Trigonal CaHfMoO6 from first principles

This crystal was built from CaTiMoO6 (P312; itself made from CaSb2O6 by substitution) by replacing Ti by Hf.

Method
VASP relaxed the cell in PBEsol, with PBE PAW potentials (O, Ca_sv, Mo_sv, Hf_pv), a 520 eV cutoff, Gaussian smearing of 0.1 eV. That geometry also served for LAK (VASP). A copy was also relaxed with the machine-learned potential MACE-MPA-0.

Computing times, on virtual CPUs of a shared server
Method | k-points | Work | Runs | Total CPU time
PBEsol (VASP) | 7×7×7 | 6 cells of 9 atoms, relaxed | 58 | 2.2 h
LAK (VASP) | 7×7×7 | 6 cells of 9 atoms, fixed geometry | 20 | 92 min
MACE-MPA-0 | n/a | 6 cells of 9 atoms, relaxed, some with phonons and elastic constants | 101 | 1.2 min
This crystal was computed as one of a series. A total includes any relaxation, mostly from another method's geometry, and further runs for band edges, spin states, other properties or references, whose cells and meshes can differ.

Structure
The crystal is trigonal (P312). Its primitive cell in extended XYZ format, in Å:
9
Lattice="0 2.6366 -4.5667 0 2.6366 4.5667 4.921 0 0" pbc="T T T"
O 3.532 1.934 -0.091
O 3.532 1.748 -2.846
O 3.532 4.227 -1.63
O 1.39 1.046 -1.63
O 1.39 3.525 -2.846
O 1.39 3.339 -0.091
Ca 0 0 0
Hf 2.461 2.637 1.522
Mo 2.461 2.637 -1.522

Ca has 6 O at 2.38 Å; Hf has 6 O at 2.06 Å; Mo has 6 O at 1.92 Å.

Properties
Property | Method and value
Band gap (eV) | PBEsol gives 2.66, LAK gives 3.07
Formation energy (eV/atom) | PBEsol gives −2.851
Volume per atom (Å³) | PBEsol gives 13.17, MACE-MPA-0 gives 13.83
Bulk modulus (GPa) | MACE-MPA-0 gives 93
Harmonic-mean electron mass (m_e) | PBEsol gives 1.665, LAK gives 1.837
Harmonic-mean hole mass (m_e) | PBEsol gives 3.72

In PBEsol the gap is indirect; the valence edge is mainly O p; the conduction edge is mainly Mo d. In GPAW, PBEsol gives a harmonic-mean hole mass of 2.92 m_e.

Stability
At 0 K, MACE-MPA-0 finds a vibration that is very soft or unstable.